Orthorhombic YAuOTe from first principles

YAuOTe was derived from YAuOSe (Cmme) by replacing Se by Te.

We optimised the atoms and lattice with plane-wave HSE06 in VASP, keeping the symmetry. We then ran G0W0@r2SCAN (VASP) on the result. For comparison we relaxed it with r2SCAN (VASP).

Computing times, on virtual CPUs of a shared Intel Xeon server
Method | k-points | One run
HSE06 (VASP) | 4×4×2 | not given
r2SCAN (VASP) | 6×6×3 | not given
TASK (GPAW) | 6×6×3 | 6.7 min on 4 CPUs
r2SCANh (VASP) | 4×4×2 | not given
G0W0@r2SCAN (VASP) | 4×4×2 | not given
evGW0@PBEsol (VASP) | 4×4×2 | not given
One run is the wall time to compute the 8-atom cell from scratch, at fixed geometry with those k-points, plus any analysis of its bands, orbitals and charges, which differs between methods. Semilocal runs correct the energies, forces and stresses of HSE06 (VASP) for a coarse k-mesh, and a single run's time leaves them out.

The G0W0@r2SCAN k-mesh misses a band edge, which was reached by a step of 0.25 eV along the r2SCAN bands. Spin-orbit coupling is left out of the properties listed below, though the crystal holds Te. The HSE06 k-mesh is coarse, which can put its gap about 0.05 eV off.

The crystal is orthorhombic, Cmme (No. 67), with a = 5.690 Å, b = 5.714 Å, c = 10.270 Å. Its sites are O 4b (1/4, 0, 1/2); Te 4g (0, 1/4, 0.2205); Y 4g (0, 1/4, 0.6019); Au 4e (1/4, 1/4, 0). Y has 4 O at 2.27 Å.

Band gap (eV): HSE06 gives 0.91, G0W0@r2SCAN gives 0.63, r2SCAN gives 0.51
Formation energy (eV/atom): HSE06 gives −1.955, r2SCAN gives −2.015
Volume per atom (Å³): HSE06 gives 20.87, r2SCAN gives 20.96
Harmonic-mean electron mass (m_e): r2SCAN gives 0.590
Harmonic-mean hole mass (m_e): r2SCAN gives 0.33

In HSE06 the gap is indirect; the valence edge is mainly Te p and Au d. The self-consistent evGW0@PBEsol in the program VASP gives a band gap of 0.53 eV. PBEsol in the program VASP disagrees on the band gap, giving 0.14 eV. LDA in the program GPAW disagrees on the band gap, giving 0.21 eV. mBJ in the program VASP has no result, as it failed a test of convergence.

At 0 K, the machine-learned potential SevenNet-l3i5 finds no imaginary vibration in a supercell of 32 atoms.